Relaxed structures: Ru4Ge3Si

Biaxial strain was applied to Ru4Ge3Si in the (0001) plane. Positive strain is tensile. Indices refer to the conventional cell of the ordered crystal (R3). On the cubic axes of the simpler crystal in which Si and Ge aren't told apart, (0001) is of the type {111}. The atoms and the rest of the lattice relaxed, so that the only stress is the imposed one.

Ru4Ge3Si (R3), -2% biaxial strain in the (0001) plane, relaxed in r2SCAN (VASP):
{"group": "R3", "cell": {"a": 6.712, "c": 8.381}, "sites": [["Ge", "9b", 0.0486, 0.7737, 0.3616], ["Ru", "3a", 0, 0, 0.6238], ["Ru", "9b", 0.0891, 0.4121, 0.7924], ["Si", "3a", 0, 0, 0.9142]]}

Ru4Ge3Si (R3), -2% biaxial strain in the (0001) plane, relaxed in PBEsol (GPAW):
{"group": "R3", "cell": {"a": 6.675, "c": 8.358}, "sites": [["Ge", "9b", 0.0476, 0.7734, 0.3619], ["Ru", "3a", 0, 0, 0.6214], ["Ru", "9b", 0.0904, 0.4106, 0.7933], ["Si", "3a", 0, 0, 0.913]]}

Ru4Ge3Si (R3), -2% biaxial strain in the (0001) plane, relaxed in PBE (VASP):
{"group": "R3", "cell": {"a": 6.761, "c": 8.437}, "sites": [["Ge", "9b", 0.0484, 0.7737, 0.3618], ["Ru", "3a", 0, 0, 0.6238], ["Ru", "9b", 0.0896, 0.4122, 0.7923], ["Si", "3a", 0, 0, 0.914]]}

Ru4Ge3Si (R3), -1% biaxial strain in the (0001) plane, relaxed in r2SCAN (VASP):
{"group": "R3", "cell": {"a": 6.78, "c": 8.327}, "sites": [["Ge", "9b", 0.0497, 0.7737, 0.3621], ["Ru", "3a", 0, 0, 0.6245], ["Ru", "9b", 0.0884, 0.4138, 0.7914], ["Si", "3a", 0, 0, 0.9148]]}

Ru4Ge3Si (R3), -1% biaxial strain in the (0001) plane, relaxed in PBEsol (GPAW):
{"group": "R3", "cell": {"a": 6.743, "c": 8.298}, "sites": [["Ge", "9b", 0.0487, 0.7734, 0.3624], ["Ru", "3a", 0, 0, 0.6219], ["Ru", "9b", 0.0897, 0.412, 0.7924], ["Si", "3a", 0, 0, 0.9136]]}

Ru4Ge3Si (R3), +1% biaxial strain in the (0001) plane, relaxed in r2SCAN (VASP):
{"group": "R3", "cell": {"a": 6.917, "c": 8.232}, "sites": [["Ge", "9b", 0.1074, 0.7189, 0.3035], ["Ru", "3a", 0, 0, 0.3745], ["Ru", "9b", 0.0034, 0.2496, 0.8771], ["Si", "3a", 0, 0, 0.0839]]}

Ru4Ge3Si (R3), +1% biaxial strain in the (0001) plane, relaxed in PBEsol (GPAW):
{"group": "R3", "cell": {"a": 6.879, "c": 8.193}, "sites": [["Ge", "9b", 0.107, 0.7175, 0.3032], ["Ru", "3a", 0, 0, 0.3773], ["Ru", "9b", 0.0069, 0.2518, 0.876], ["Si", "3a", 0, 0, 0.0851]]}

Ru4Ge3Si (R3), +1% biaxial strain in the (0001) plane, relaxed in PBE (VASP):
{"group": "R3", "cell": {"a": 6.968, "c": 8.284}, "sites": [["Ge", "9b", 0.1075, 0.7186, 0.3033], ["Ru", "3a", 0, 0, 0.3746], ["Ru", "9b", 0.004, 0.2498, 0.8771], ["Si", "3a", 0, 0, 0.084]]}

Ru4Ge3Si (R3), +2% biaxial strain in the (0001) plane, relaxed in r2SCAN (VASP):
{"group": "R3", "cell": {"a": 6.985, "c": 8.19}, "sites": [["Ge", "9b", 0.1076, 0.7201, 0.303], ["Ru", "3a", 0, 0, 0.3741], ["Ru", "9b", 0.0011, 0.2481, 0.8779], ["Si", "3a", 0, 0, 0.0832]]}

Ru4Ge3Si (R3), +2% biaxial strain in the (0001) plane, relaxed in PBEsol (GPAW):
{"group": "R3", "cell": {"a": 6.947, "c": 8.148}, "sites": [["Ge", "9b", 0.1072, 0.7186, 0.3027], ["Ru", "3a", 0, 0, 0.377], ["Ru", "9b", 0.0047, 0.2504, 0.8768], ["Si", "3a", 0, 0, 0.0845]]}

Ru4Ge3Si (R3), +2% biaxial strain in the (0001) plane, relaxed in PBE (VASP):
{"group": "R3", "cell": {"a": 7.037, "c": 8.241}, "sites": [["Ge", "9b", 0.1078, 0.7197, 0.3028], ["Ru", "3a", 0, 0, 0.3743], ["Ru", "9b", 0.0019, 0.2484, 0.878], ["Si", "3a", 0, 0, 0.0834]]}

Ru4Ge3Si (R3), +2% biaxial strain in the (0001) plane, other dimensions held, relaxed in r2SCAN (VASP):
{"group": "R3", "cell": {"a": 6.985, "c": 8.277}, "sites": [["Ge", "9b", 0.1081, 0.7204, 0.3037], ["Ru", "3a", 0, 0, 0.3723], ["Ru", "9b", 0.0001, 0.2477, 0.878], ["Si", "3a", 0, 0, 0.0826]]}

Ru4Ge3Si (R3), +2% biaxial strain in the (0001) plane, other dimensions held, relaxed in PBEsol (GPAW):
{"group": "R3", "cell": {"a": 6.947, "c": 8.244}, "sites": [["Ge", "9b", 0.1077, 0.719, 0.3034], ["Ru", "3a", 0, 0, 0.3752], ["Ru", "9b", 0.0036, 0.25, 0.8769], ["Si", "3a", 0, 0, 0.084]]}

Ru4Ge3Si (R3), +2% biaxial strain in the (0001) plane, other dimensions held, relaxed in PBE (VASP):
{"group": "R3", "cell": {"a": 7.037, "c": 8.329}, "sites": [["Ge", "9b", 0.1082, 0.72, 0.3035], ["Ru", "3a", 0, 0, 0.3724], ["Ru", "9b", 0.0008, 0.248, 0.8781], ["Si", "3a", 0, 0, 0.0828]]}
